Relaxed structures: Ba3RuSb2O6

In Ba3RuSb2O6, a fraction x of the Ba atoms was replaced by Sr. Every composition used one cell of 12 atoms with 3 of these sites, and the atoms and the lattice relaxed.

Ba3RuSb2O6 (P-3m1), relaxed in PBEsol (VASP):
{"group": "P-3m1", "cell": {"a": 5.749, "c": 6.916}, "sites": [["Ba", "1a", 0, 0, 0], ["Ba", "2d", "1/3", "2/3", 0.3603], ["O", "6i", 0.1686, 0.3373, 0.678], ["Ru", "1b", 0, 0, 0.5], ["Sb", "2d", "1/3", "2/3", 0.8601]]}

Ba2SrRuSb2O6 (P-3m1), relaxed in PBEsol (VASP):
{"group": "P-3m1", "cell": {"a": 5.702, "c": 6.801}, "sites": [["Ba", "2d", "1/3", "2/3", 0.3635], ["O", "6i", 0.1656, 0.3312, 0.689], ["Ru", "1b", 0, 0, 0.5], ["Sb", "2d", "1/3", "2/3", 0.8711], ["Sr", "1a", 0, 0, 0]]}

BaSr2RuSb2O6 (P3m1), unstable to distortion according to a learned potential, relaxed in PBEsol (VASP):
{"group": "P3m1", "cell": {"a": 5.659, "c": 6.733}, "sites": [["Ba", "1c", "2/3", "1/3", 0.6374], ["O", "3d", 0.1692, 0.3384, 0.6818], ["O", "3d", 0.3315, 0.1657, 0.3108], ["Ru", "1a", 0, 0, 0.4999], ["Sb", "1b", "1/3", "2/3", 0.8795], ["Sb", "1c", "2/3", "1/3", 0.1275], ["Sr", "1a", 0, 0, 0.9993], ["Sr", "1b", "1/3", "2/3", 0.3786]]}

Sr3RuSb2O6 (P-3m1), unstable to distortion according to a learned potential, relaxed in PBEsol (VASP):
{"group": "P-3m1", "cell": {"a": 5.61, "c": 6.654}, "sites": [["O", "6i", 0.1693, 0.3386, 0.683], ["Ru", "1b", 0, 0, 0.5], ["Sb", "2d", "1/3", "2/3", 0.882], ["Sr", "1a", 0, 0, 0], ["Sr", "2d", "1/3", "2/3", 0.3772]]}
